Crystal record: Fe2Co21B6 (Fm-3m)

The starting structure is that of Mn2Co21B6 (Fm-3m), with Mn replaced by Fe.

VASP relaxed the atoms and the lattice in PBE, with PBE PAW potentials (B, Fe_pv, Co), a 520 eV cutoff, Gaussian smearing of 0.1 eV and 5×5×5 k-points along the computed cell's own vectors. The spins are collinear and spin–orbit coupling is left out, so no moment has an orbital part. An atom's moment is the part within a sphere round it, so the atoms' moments needn't add up to the cell's. In a test, such moments on V to Ni lay typically 0.2 to 0.4 μB from measured ordered moments.

Computing times, on virtual CPUs of a shared server
Method | k-points | Work | Runs | Total CPU time
PBE (VASP) | 5×5×5 | 1 cell of 29 atoms, relaxed | 2 | 69 min
A total includes any relaxation, mostly from another method's geometry, and further runs for band edges, spin states, other properties or references, whose cells and meshes can differ.

The PBE formation energy is against the pure elements, each relaxed by the same method, and has no fitted corrections. In a test on known compounds, such values lay typically 0.05 eV per atom from measured enthalpies, and over 0.18 in one case of ten. It doesn't show whether the crystal is stable against other compounds.

The crystal is cubic, Fm-3m (No. 225), with a = 10.415 Å. These and the sites are of the conventional cell, and the computed one has 29 atoms.

Element | Site | Position | Spin moment in PBE (μB)
B | 24e | 0, 0, 0.2759 | −0.09
Fe | 8c | 1/4, 1/4, 1/4 | 2.85
Co | 4a | 0, 0, 0 | 1.64
Co | 32f | 0.1192, 0.1192, 0.3808 | 0.92
Co | 48h | 0, 0.1691, 0.1691 | 1.30

Property | Method and value
Net spin moment of the 29-atom cell | PBE gives 29.35 μB
Formation energy | PBE gives −0.172 eV/atom
Volume | PBE gives 9.74 Å³ per atom

In PBE the state given has parallel spins, and no gap or one of under 0.1 eV. Its spins started with sizes of 3 μB on Fe and 2.5 μB on Co. The crystal was relaxed from a start with parallel spins. No other order was tried, so the true one is left open. The relaxation kept the symmetry of the atoms and their starting spins. Any distortions of under 0.02 Å were then averaged out.